Relaxed structures: InGaP2

In InGaP2, every P atom was replaced by N, As or Sb. Each began in the structure of InGaP2, and the atoms and the lattice relaxed within its symmetry.

InGaAs2 (R3m), held on the lattice of InGaP2, relaxed in PBE (ABINIT):
{"group": "R3m", "cell": {"a": 4.057, "c": 19.952}, "sites": [["As", "3a", 0, 0, 0.3699], ["As", "3a", 0, 0, 0.8808], ["Ga", "3a", 0, 0, 0.0006], ["In", "3a", 0, 0, 0.4987]]}
